Relaxed structures: BaScCuSe3

Films of BaScCuSe3 with (010) faces were cut to different thicknesses. Each has the bulk's composition, and bare surfaces. Indices refer to the conventional cell of the ordered crystal (P21/m). The in-plane lattice was held at the bulk's, and all atoms relaxed.

The (010) surface of BaScCuSe3 (P21/m), 4.0 Å film, relaxed in HSE06:
12
Lattice="9.1578 0.0158 0 -2.5326 8.1189 0 0 0 14.9981" pbc="T T F"
Se 7.711 0.625 5.965
Se 7.214 4.913 5.962
Cu 5.485 0.197 6.686
Ba 1.404 1.829 6.996
Se 2.169 6.042 7.127
Sc 6.858 2.681 7.18
Sc -0.233 5.454 7.818
Se 4.456 2.093 7.871
Ba 5.221 6.306 8.002
Cu 1.14 7.938 8.312
Se -0.589 3.222 9.036
Se -1.085 7.51 9.033

The (010) surface of BaScCuSe3 (P21/m), 4.0 Å film, relaxed in PBEsol:
12
Lattice="9.0313 -0.0006 0 -2.5119 8.003 0 0 0 14.9981" pbc="T T F"
Se 7.598 0.56 5.973
Se 7.104 4.855 5.967
Cu 5.44 0.184 6.765
Ba 1.373 1.815 6.956
Se 2.142 5.944 7.117
Sc 6.76 2.629 7.169
Sc -0.241 5.373 7.829
Se 4.378 2.058 7.882
Ba 5.146 6.187 8.043
Cu 1.079 7.818 8.233
Se -0.585 3.148 9.032
Se -1.079 7.442 9.025

The (010) surface of BaScCuSe3 (P21/m), 4.0 Å film, relaxed in r2SCAN:
12
Lattice="9.1567 0.0012 0 -2.5453 8.1371 0 0 0 14.9981" pbc="T T F"
Se 7.685 0.597 5.986
Se 7.188 4.904 5.964
Cu 5.507 0.19 6.766
Ba 1.404 1.847 6.956
Se 2.159 6.059 7.093
Sc 6.852 2.672 7.194
Sc -0.241 5.466 7.804
Se 4.453 2.079 7.905
Ba 5.208 6.291 8.042
Cu 1.104 7.948 8.232
Se -0.577 3.235 9.034
Se -1.074 7.542 9.012

The (010) surface of BaScCuSe3 (P21/m), 6.0 Å film, relaxed in HSE06:
18
Lattice="9.1578 0.0158 0 -2.5326 8.1189 0 0 0 16.9962" pbc="T T F"
Se 1.451 7.028 5.907
Ba 1.743 1.323 6.32
Se 6.67 4.374 6.393
Se 7.778 0.789 6.571
Sc -0.312 5.423 6.844
Cu 5.456 0.569 6.868
Se 4.32 2.018 8.498
Sc 7.111 2.514 8.498
Se 0.7 3.648 8.498
Ba 4.968 6.231 8.498
Se -1.184 7.224 8.498
Cu 1.25 7.612 8.498
Cu 5.456 0.569 10.128
Sc -0.312 5.423 10.152
Se 7.778 0.789 10.426
Se 6.67 4.374 10.604
Ba 1.743 1.323 10.676
Se 1.451 7.028 11.089

The (010) surface of BaScCuSe3 (P21/m), 6.0 Å film, relaxed in PBEsol:
18
Lattice="9.0313 -0.0006 0 -2.5119 8.003 0 0 0 16.9962" pbc="T T F"
Se 1.492 6.943 6.018
Ba 1.728 1.299 6.351
Se 6.547 4.297 6.398
Se 7.661 0.748 6.583
Sc -0.307 5.331 6.87
Cu 5.393 0.58 7.046
Se 4.209 2.069 8.498
Sc 7.015 2.486 8.498
Se 0.686 3.549 8.498
Ba 4.835 6.09 8.498
Se -1.22 7.125 8.498
Cu 1.199 7.423 8.498
Cu 5.393 0.58 9.95
Sc -0.307 5.331 10.126
Se 7.661 0.748 10.413
Ba 1.728 1.299 10.645
Se 6.547 4.297 10.598
Se 1.492 6.943 10.978

The (010) surface of BaScCuSe3 (P21/m), 6.0 Å film, relaxed in r2SCAN:
18
Lattice="9.1567 0.0012 0 -2.5453 8.1371 0 0 0 16.9962" pbc="T T F"
Se 1.497 7.047 5.97
Ba 1.73 1.323 6.315
Se 6.674 4.384 6.374
Se 7.738 0.77 6.568
Sc -0.303 5.431 6.852
Cu 5.452 0.563 7.002
Se 4.295 2.066 8.498
Sc 7.1 2.517 8.498
Se 0.69 3.635 8.498
Ba 4.92 6.204 8.498
Se -1.195 7.24 8.498
Cu 1.237 7.581 8.498
Cu 5.452 0.563 9.994
Sc -0.303 5.431 10.145
Se 7.738 0.77 10.428
Se 6.674 4.384 10.623
Ba 1.73 1.323 10.681
Se 1.497 7.047 11.026

The (010) surface of BaScCuSe3 (P21/m), 8.0 Å film, relaxed in HSE06:
24
Lattice="9.1578 0.0158 0 -2.5326 8.1189 0 0 0 18.9943" pbc="T T F"
Se 1.486 6.891 6.053
Se 7.631 0.868 6.317
Se 6.669 4.547 6.286
Ba 1.65 1.287 6.578
Cu 5.323 0.626 6.775
Sc -0.35 5.521 7.18
Ba 4.678 6.294 8.014
Sc 6.981 2.622 8.108
Se 4.319 1.972 8.507
Se 0.392 3.563 8.601
Cu 1.327 7.538 8.59
Se -1.115 7.279 8.883
Se 7.74 0.855 10.112
Cu 5.298 0.597 10.404
Se 6.233 4.571 10.393
Se 2.306 6.163 10.487
Sc -0.355 5.513 10.887
Ba 1.947 1.84 10.98
Sc 6.975 2.614 11.814
Cu 1.303 7.509 12.219
Ba 4.975 6.848 12.416
Se -0.043 3.588 12.708
Se -1.006 7.267 12.678
Se 5.139 1.244 12.941

The (010) surface of BaScCuSe3 (P21/m), 8.0 Å film, relaxed in PBEsol:
24
Lattice="9.0313 -0.0006 0 -2.5119 8.003 0 0 0 18.9943" pbc="T T F"
Se 1.496 6.819 6.126
Se 7.507 0.855 6.348
Se 6.566 4.478 6.307
Ba 1.619 1.28 6.626
Cu 5.255 0.635 6.908
Sc -0.344 5.451 7.224
Ba 4.577 6.19 8.011
Sc 6.86 2.594 8.149
Se 4.223 1.963 8.561
Se 0.4 3.509 8.642
Cu 1.283 7.427 8.626
Se -1.125 7.202 8.911
Se 7.644 0.801 10.083
Cu 5.237 0.575 10.368
Se 6.119 4.493 10.352
Se 2.296 6.039 10.434
Sc -0.341 5.408 10.845
Ba 1.942 1.813 10.983
Sc 6.863 2.552 11.77
Cu 1.264 7.368 12.087
Ba 4.901 6.723 12.369
Se -0.988 7.148 12.646
Se -0.047 3.524 12.687
Se 5.023 1.184 12.868

The (010) surface of BaScCuSe3 (P21/m), 8.0 Å film, relaxed in r2SCAN:
24
Lattice="9.1567 0.0012 0 -2.5453 8.1371 0 0 0 18.9943" pbc="T T F"
Se 1.529 6.89 6.089
Se 7.598 0.839 6.303
Se 6.688 4.554 6.277
Ba 1.642 1.284 6.567
Cu 5.327 0.598 6.862
Sc -0.332 5.531 7.201
Ba 4.647 6.266 8.003
Sc 6.977 2.61 8.088
Se 4.316 1.976 8.511
Se 0.399 3.551 8.596
Cu 1.326 7.562 8.615
Se -1.099 7.306 8.891
Se 7.711 0.832 10.103
Cu 5.286 0.577 10.38
Se 6.213 4.587 10.399
Se 2.296 6.162 10.483
Sc -0.366 5.528 10.906
Ba 1.964 1.872 10.991
Sc 6.943 2.607 11.793
Cu 1.284 7.541 12.133
Ba 4.969 6.855 12.427
Se -0.076 3.585 12.717
Se -0.986 7.299 12.691
Se 5.082 1.248 12.905
